Relaxed structures: CaPdO3

In CaPdO3, a fraction x of the Ca atoms was replaced by Sr. Every composition used one cell of 10 atoms with 2 of these sites, and the atoms and the lattice relaxed.

CaPdO3 (Cmcm), relaxed in PBEsol (Quantum ESPRESSO):
{"group": "Cmcm", "cell": {"a": 3.103, "b": 9.756, "c": 7.359}, "sites": [["Ca", "4c", 0, 0.2512, 0.75], ["O", "4c", 0, 0.08, 0.25], ["O", "8f", 0, 0.3694, 0.0467], ["Pd", "4a", 0, 0, 0]]}

CaPdO3 (Cmcm), relaxed in SG4 (VASP):
{"group": "Cmcm", "cell": {"a": 3.096, "b": 9.755, "c": 7.35}, "sites": [["Ca", "4c", 0, 0.2513, 0.75], ["O", "4c", 0, 0.0786, 0.25], ["O", "8f", 0, 0.3703, 0.0462], ["Pd", "4a", 0, 0, 0]]}

CaPdO3 (Cmcm), relaxed in LDA (GPAW):
{"group": "Cmcm", "cell": {"a": 3.062, "b": 9.631, "c": 7.258}, "sites": [["Ca", "4c", 0, 0.2501, 0.75], ["O", "4c", 0, 0.079, 0.25], ["O", "8f", 0, 0.3699, 0.0465], ["Pd", "4a", 0, 0, 0]]}

CaPdO3 (Cmcm), relaxed in MS2 (VASP):
{"group": "Cmcm", "cell": {"a": 3.094, "b": 9.879, "c": 7.372}, "sites": [["Ca", "4c", 0, 0.251, 0.75], ["O", "4c", 0, 0.0773, 0.25], ["O", "8f", 0, 0.3709, 0.0471], ["Pd", "4a", 0, 0, 0]]}

SrCaPd2O6 (Amm2), relaxed in PBEsol (Quantum ESPRESSO):
{"group": "Amm2", "cell": {"a": 7.479, "b": 3.14, "c": 9.919}, "sites": [["Ca", "2a", 0, 0, 0.7469], ["O", "2a", 0, 0, 0.0786], ["O", "2b", 0.5, 0, 0.93], ["O", "4c", 0.1988, 0, 0.3717], ["O", "4c", 0.2873, 0, 0.6265], ["Pd", "4c", 0.2455, 0, 0.9999], ["Sr", "2b", 0.5, 0, 0.2482]]}

SrCaPd2O6 (Amm2), relaxed in SG4 (VASP):
{"group": "Amm2", "cell": {"a": 7.473, "b": 3.133, "c": 9.918}, "sites": [["Ca", "2a", 0, 0, 0.7469], ["O", "2a", 0, 0, 0.0772], ["O", "2b", 0.5, 0, 0.9314], ["O", "4c", 0.1993, 0, 0.3726], ["O", "4c", 0.2866, 0, 0.6257], ["Pd", "4c", 0.2454, 0, 0.9999], ["Sr", "2b", 0.5, 0, 0.2481]]}

SrCaPd2O6 (Amm2), relaxed in LDA (GPAW):
{"group": "Amm2", "cell": {"a": 7.38, "b": 3.099, "c": 9.801}, "sites": [["Ca", "2a", 0, 0, 0.7481], ["O", "2a", 0, 0, 0.0775], ["O", "2b", 0.5, 0, 0.9314], ["O", "4c", 0.1985, 0, 0.3721], ["O", "4c", 0.2866, 0, 0.6257], ["Pd", "4c", 0.2452, 0, 0.9998], ["Sr", "2b", 0.5, 0, 0.2475]]}

SrCaPd2O6 (Amm2), relaxed in MS2 (VASP):
{"group": "Amm2", "cell": {"a": 7.495, "b": 3.129, "c": 10.044}, "sites": [["Ca", "2a", 0, 0, 0.7469], ["O", "2a", 0, 0, 0.0759], ["O", "2b", 0.5, 0, 0.9324], ["O", "4c", 0.1984, 0, 0.373], ["O", "4c", 0.2872, 0, 0.6251], ["Pd", "4c", 0.2454, 0, 0.9998], ["Sr", "2b", 0.5, 0, 0.2489]]}

SrPdO3 (Cmcm), relaxed in PBEsol (Quantum ESPRESSO):
{"group": "Cmcm", "cell": {"a": 3.173, "b": 10.123, "c": 7.56}, "sites": [["O", "4c", 0, 0.0701, 0.25], ["O", "8f", 0, 0.3762, 0.0432], ["Pd", "4a", 0, 0, 0], ["Sr", "4c", 0, 0.2493, 0.75]]}
